Computed properties of IrCoNi6Si8 (Pm)

IrCoNi6Si8 was modelled from IrPtNi6Si8 (Pm; itself made from NiSi by substitution) by replacing Pt by Co.

PBEsol: plane-wave DFT (VASP), gave the structure
MACE-MPA-0: machine-learned potential, relaxed for itself

Computing times, on virtual CPUs of a shared server
Method | k-points | One run
PBEsol (VASP) | 6×9×3 | 3.1 min on 4 CPUs
LAK (VASP) | 6×9×3 | 9.1 min on 8 CPUs
MACE-MPA-0 | n/a | under 1 s on 1 CPU
One run is the wall time to compute the 16-atom cell from scratch, at fixed geometry with those k-points, plus any analysis of its bands, orbitals and charges, which differs between methods.

The density of states is a broadened average over interpolated bands, and can be 20% or more from the value at the Fermi level itself. The properties listed below are for a state with no moment on Co or Ni.

The crystal is monoclinic (Pm). Its primitive cell in POSCAR format:
IrCoNi6Si8
1.0
0 5.1513 0.0111
3.3147 0 0
0 0.0027 -11.3437
Si Ni Ir Co
8 6 1 1
Direct
0.8245 0.5 0.2962
0.176 0 0.2143
0.3114 0.5 0.4546
0.6831 0 0.0474
0.8272 0.5 0.7849
0.1795 0 0.7008
0.3157 0.5 0.9686
0.6824 0 0.535
0.5093 0 0.3437
0.4926 0.5 0.1604
0.9899 0.5 0.0992
0.495 0.5 0.6464
0.0068 0 0.9065
0.9916 0.5 0.5924
0.5062 0 0.8447
0.0086 0 0.405

At 0 K, MACE-MPA-0 finds no imaginary vibration in a supercell of 64 atoms.

Property | PBEsol | MACE-MPA-0
Formation energy (eV/atom) | −0.619 | −0.538
Volume per atom (Å³) | 12.11 | 12.34
Bulk modulus (GPa) | n/a | 172
Density of states within 0.4 eV of E_F (states/eV per atom) | 0.29 | n/a

It has no band gap in PBEsol. The tight-binding model GFN1-xTB disagrees on the volume per atom, giving 13.78 Å³.